Relaxed structures: ZnNbF6

One point defect at a time was put into ZnNbF6: Nb interstitial; O interstitial; H interstitial. The perfect cell has 24 atoms. Its lattice was held, and the atoms relaxed.

ZnNbF6 (P312), relaxed in r2SCAN+D3(BJ):
{"group": "P312", "cell": {"a": 4.922, "c": 4.792}, "sites": [["F", "6l", 0.0175, 0.3377, 0.2523], ["Nb", "1d", "1/3", "2/3", 0.5], ["Zn", "1a", 0, 0, 0]]}

A neutral Nb interstitial in ZnNbF6 (P312), 24-atom cell, relaxed in r2SCAN:
{"group": "R32", "cell": {"a": 8.581, "c": 14.391}, "sites": [["F", "18f", 0.0865, 0.5285, 0.9079], ["F", "18f", 0.0924, 0.8639, 0.9191], ["F", "18f", 0.1023, 0.8886, 0.6027], ["Nb", "3b", 0, 0, 0.5], ["Nb", "9e", 0, 0.685, 0.5], ["Zn", "9d", 0, 0.3093, 0]]}

A neutral Nb interstitial in ZnNbF6 (P312), 24-atom cell, relaxed in PBEsol:
{"group": "R32", "cell": {"a": 8.642, "c": 14.33}, "sites": [["F", "18f", 0.0843, 0.5279, 0.9077], ["F", "18f", 0.0931, 0.8609, 0.9191], ["F", "18f", 0.1023, 0.8897, 0.6015], ["Nb", "3b", 0, 0, 0.5], ["Nb", "9e", 0, 0.6863, 0.5], ["Zn", "9d", 0, 0.3103, 0]]}

A neutral Nb interstitial in ZnNbF6 (P312), 24-atom cell, relaxed in r2SCAN+D3(BJ):
{"group": "R32", "cell": {"a": 8.526, "c": 14.377}, "sites": [["F", "18f", 0.0886, 0.529, 0.4078], ["F", "18f", 0.0917, 0.8656, 0.419], ["F", "18f", 0.1009, 0.8875, 0.1033], ["Nb", "3a", 0, 0, 0], ["Nb", "9d", 0, 0.6841, 0], ["Zn", "9e", 0, 0.3093, 0.5]]}

A neutral O interstitial in ZnNbF6 (P312), 24-atom cell, relaxed in r2SCAN:
25
Lattice="-2.4771 -4.2904 4.797 4.9541 0 4.797 -2.4771 4.2904 4.797" pbc="T T T"
Zn -0.084 0.105 0.164
F -0.595 1.202 1.783
F 0.755 -1.341 3.654
F -1.712 -0.07 3.699
F -1.704 2.998 3.674
F 3.15 -0.105 3.76
F 0.642 1.634 3.777
Zn 0.005 0.077 4.9
F 1.622 -0.134 6.009
F -1.028 -1.244 6.12
F -0.724 1.5 6.139
F 4.006 -1.304 6.153
F -2.975 0.523 6.929
Nb -2.609 -1.295 7.276
Nb 2.466 -1.493 7.389
Nb -0.093 2.875 7.357
F 0.668 -1.234 8.019
F 0.638 1.46 8.508
O 2.832 -2.72 8.581
F -1.675 -0.226 8.707
Zn -0.039 -0.057 9.691
F 1.404 -1.138 10.296
F -3.338 -0.109 10.933
F -0.652 1.441 10.875
F -0.962 -1.345 11.1

A neutral O interstitial in ZnNbF6 (P312), 24-atom cell, relaxed in PBEsol:
25
Lattice="-2.4948 -4.3211 4.7766 4.9895 0 4.7766 -2.4948 4.3211 4.7766" pbc="T T T"
F -0.569 1.222 1.779
F 0.764 -1.345 3.628
F -1.719 -0.087 3.677
F 3.172 -0.116 3.736
F -1.704 3.025 3.656
F 0.632 1.659 3.78
Zn 0 0.076 4.875
Zn 4.902 0.122 4.927
F 1.629 -0.158 5.969
F 4.026 -1.297 6.118
F -1.047 -1.246 6.102
F -0.728 1.499 6.125
F -0.874 4.184 6.107
F -2.983 0.515 6.916
Nb 2.482 -1.498 7.342
Nb -2.622 -1.302 7.257
Nb -0.097 2.892 7.324
F 0.693 -1.224 7.99
O 2.836 -2.742 8.532
F 0.627 1.481 8.467
F -1.67 -0.243 8.675
Zn -0.031 -0.054 9.656
F 1.393 -1.153 10.279
F -0.646 1.459 10.816
F -0.984 -1.347 11.059

A neutral O interstitial in ZnNbF6 (P312), 24-atom cell, relaxed in r2SCAN+D3(BJ):
25
Lattice="-2.4612 -4.2629 4.7924 4.9223 0 4.7924 -2.4612 4.2629 4.7924" pbc="T T T"
Zn -0.076 0.106 0.168
F -0.581 1.168 1.809
F 0.74 -1.335 3.656
F -1.715 -0.056 3.707
F -1.699 2.969 3.673
F 3.124 -0.084 3.762
F 0.654 1.645 3.792
Zn 0.006 0.084 4.898
F 1.62 -0.11 6.012
F 3.989 -1.304 6.142
F -1.017 -1.249 6.105
F -0.735 1.486 6.148
F -2.996 0.514 6.879
Nb -2.594 -1.289 7.263
Nb 2.453 -1.482 7.382
Nb -0.088 2.858 7.36
F 0.652 -1.235 8.004
F 0.65 1.451 8.51
O 2.832 -2.704 8.574
F -1.668 -0.18 8.668
Zn -0.038 -0.066 9.684
F 1.393 -1.179 10.272
F -3.296 -0.098 10.922
F -0.662 1.433 10.863
F -0.948 -1.342 11.086

A neutral H interstitial in ZnNbF6 (P312), 24-atom cell, relaxed in r2SCAN:
25
Lattice="-2.4771 -4.2904 4.797 4.9541 0 4.797 -2.4771 4.2904 4.797" pbc="T T T"
F 0.881 1.452 3.298
F -1.761 -2.793 3.592
F 0.94 -1.256 3.634
F 3.289 -0.165 3.622
F -1.57 -0.019 3.562
Zn 0.111 0.096 4.742
F -0.427 1.835 5.401
F -0.866 -1.154 6.005
F 1.631 0.03 6.094
F -0.927 4.153 6.095
Nb -2.45 -1.371 7.193
Nb 2.48 -1.35 7.239
Nb -0.016 2.746 7.155
H -0.856 1.281 7.352
F -4.101 -1.267 8.25
F 0.903 -1.254 8.418
F 0.913 1.577 8.534
F -1.695 -0.239 8.633
Zn 0.014 0.112 9.635
Zn 2.447 4.285 9.572
F 1.798 -2.762 10.755
F 1.678 -0.017 10.832
F -0.735 1.551 10.841
F -0.803 -1.29 10.941
F 1.599 2.97 10.89

A neutral H interstitial in ZnNbF6 (P312), 24-atom cell, relaxed in PBEsol:
25
Lattice="-2.4948 -4.3211 4.7766 4.9895 0 4.7766 -2.4948 4.3211 4.7766" pbc="T T T"
F 0.859 1.465 3.289
F -1.802 -2.82 3.57
F 0.963 -1.247 3.628
F 3.325 -0.169 3.616
F -1.592 -0.053 3.56
Zn 0.112 0.111 4.716
F -0.436 1.827 5.418
F -0.877 -1.142 5.997
F 1.654 0.003 6.069
F -0.94 4.167 6.062
Nb -2.471 -1.381 7.137
Nb -0.007 2.782 7.14
Nb 2.492 -1.371 7.207
H -0.844 1.309 7.38
F -4.099 -1.293 8.218
F 0.904 -1.258 8.368
F -1.712 -0.234 8.55
F 0.948 1.609 8.493
Zn 2.47 4.293 9.535
Zn 0.013 0.127 9.565
F 1.818 -2.771 10.704
F 1.68 -0.021 10.769
F -0.732 1.559 10.786
F -0.83 -1.282 10.881
F 1.599 2.993 10.851

A neutral H interstitial in ZnNbF6 (P312), 24-atom cell, relaxed in r2SCAN+D3(BJ):
25
Lattice="-2.4612 -4.2629 4.7924 4.9223 0 4.7924 -2.4612 4.2629 4.7924" pbc="T T T"
F 0.887 1.442 3.306
F -1.737 -2.776 3.59
F 0.922 -1.273 3.624
F 3.261 -0.153 3.614
F -1.563 -0.004 3.559
Zn 0.114 0.095 4.734
F -0.452 1.83 5.391
F -0.85 -1.161 5.997
F 1.625 0.048 6.086
F -0.917 4.141 6.096
Nb -0.014 2.721 7.144
Nb -2.432 -1.358 7.187
Nb 2.462 -1.338 7.234
H -0.822 1.239 7.339
F -4.087 -1.265 8.232
F 0.884 -1.253 8.41
F 0.923 1.574 8.536
F -1.702 -0.227 8.639
Zn 0.013 0.117 9.626
Zn 2.433 4.255 9.564
F 1.778 -2.742 10.743
F 1.676 0 10.819
F -0.748 1.542 10.833
F -0.79 -1.292 10.925
F 1.596 2.943 10.88
